Zr4Rh4Sb3As (P-43m)

Zr4Rh4Sb3As was derived from ZrRhSb (F-43m) by replacing 25% of the Sb by As in an ordered pattern.

We optimised the atoms and lattice with plane-wave HSE06 in VASP, keeping the symmetry. For comparison we relaxed it with r2SCAN (VASP) and the machine-learned potential PET-MAD-S 1.6.

Computing times, on virtual CPUs of a shared AMD EPYC server
Method | k-points | One run
HSE06 (VASP) | 2×2×2 | 6.3 min on 6 CPUs
r2SCAN (VASP) | 4×4×4 | 3 min on 1 CPU
PET-MAD-S 1.6 | n/a | under 1 s on 1 CPU
One run is the wall time to compute the 12-atom cell from scratch, at fixed geometry with those k-points, plus any analysis of its bands, orbitals and charges, which differs between methods. Semilocal runs correct the energies, forces and stresses of HSE06 (VASP) for a coarse k-mesh, and a single run's time leaves them out.

Spin-orbit coupling is left out of the properties listed below, though the crystal holds Sb. The HSE06 k-mesh is coarse, which can put its gap about 0.1 eV off.

{"space_group": "P-43m (No. 215)", "abc_angstrom": [6.212, 6.212, 6.212], "angles": [90, 90, 90], "sites": [["Zr", "1a", 0, 0, 0], ["Zr", "3c", 0, 0.5, 0.5], ["Rh", "4e", 0.2532, 0.2532, 0.2532], ["As", "1b", 0.5, 0.5, 0.5], ["Sb", "3d", 0, 0, 0.5]]}

At 0 K, PBEsol in the program Quantum ESPRESSO finds no imaginary vibration at the zone centre. Its HSE06 energy of mixing from ZrRhSb and ZrRhAs in the F-43m structure is +17 meV/atom.

Band gap (eV): HSE06 gives 1.65, r2SCAN gives 1.34
Formation energy (eV/atom): HSE06 gives −1.290, r2SCAN gives −1.132, PET-MAD-S 1.6 gives −1.131
Volume per atom (Å³): HSE06 gives 19.97, r2SCAN gives 20.31, PET-MAD-S 1.6 gives 20.31
Bulk modulus (GPa): HSE06 gives 157, r2SCAN gives 151, PET-MAD-S 1.6 gives 136
Harmonic-mean hole mass (m_e): r2SCAN gives 0.38

In HSE06 the gap is direct in this ordered cell; the valence edge is mainly Zr d; the conduction edge is mainly Rh d and Zr d. GAM in the program VASP disagrees on the formation energy, giving −0.587 eV/atom.